Relaxed structures: TiH2

Hydrostatic pressure was applied to TiH2. The atoms and the lattice relaxed at each pressure.

TiH2 (Fm-3m), relaxed in BLYP (Quantum ESPRESSO):
{"group": "Fm-3m", "cell": {"a": 4.474}, "sites": [["H", "8c", 0.25, 0.25, 0.25], ["Ti", "4a", 0, 0, 0]]}

TiH2 (Fm-3m), at 1.5 GPa, relaxed in PBE (VASP):
{"group": "Fm-3m", "cell": {"a": 4.407}, "sites": [["H", "8c", 0.25, 0.25, 0.25], ["Ti", "4a", 0, 0, 0]]}

TiH2 (Fm-3m), at 1.5 GPa, relaxed in BLYP (Quantum ESPRESSO):
{"group": "Fm-3m", "cell": {"a": 4.457}, "sites": [["H", "8c", 0.25, 0.25, 0.25], ["Ti", "4a", 0, 0, 0]]}

TiH2 (Fm-3m), at 1.5 GPa, relaxed in rev-vdW-DF2 (CP2K):
{"group": "Fm-3m", "cell": {"a": 4.397}, "sites": [["H", "8c", 0.25, 0.25, 0.25], ["Ti", "4a", 0, 0, 0]]}

TiH2 (Fm-3m), at 3 GPa, relaxed in PBE (VASP):
{"group": "Fm-3m", "cell": {"a": 4.392}, "sites": [["H", "8c", 0.25, 0.25, 0.25], ["Ti", "4a", 0, 0, 0]]}

TiH2 (Fm-3m), at 3 GPa, relaxed in BLYP (Quantum ESPRESSO):
{"group": "Fm-3m", "cell": {"a": 4.441}, "sites": [["H", "8c", 0.25, 0.25, 0.25], ["Ti", "4a", 0, 0, 0]]}

TiH2 (Fm-3m), at 3 GPa, relaxed in rev-vdW-DF2 (CP2K):
{"group": "Fm-3m", "cell": {"a": 4.383}, "sites": [["H", "8c", 0.25, 0.25, 0.25], ["Ti", "4a", 0, 0, 0]]}

TiH2 (Fm-3m), at 4.5 GPa, relaxed in PBE (VASP):
{"group": "Fm-3m", "cell": {"a": 4.378}, "sites": [["H", "8c", 0.25, 0.25, 0.25], ["Ti", "4a", 0, 0, 0]]}

TiH2 (Fm-3m), at 4.5 GPa, relaxed in BLYP (Quantum ESPRESSO):
{"group": "Fm-3m", "cell": {"a": 4.426}, "sites": [["H", "8c", 0.25, 0.25, 0.25], ["Ti", "4a", 0, 0, 0]]}

TiH2 (Fm-3m), at 4.5 GPa, relaxed in rev-vdW-DF2 (CP2K):
{"group": "Fm-3m", "cell": {"a": 4.369}, "sites": [["H", "8c", 0.25, 0.25, 0.25], ["Ti", "4a", 0, 0, 0]]}
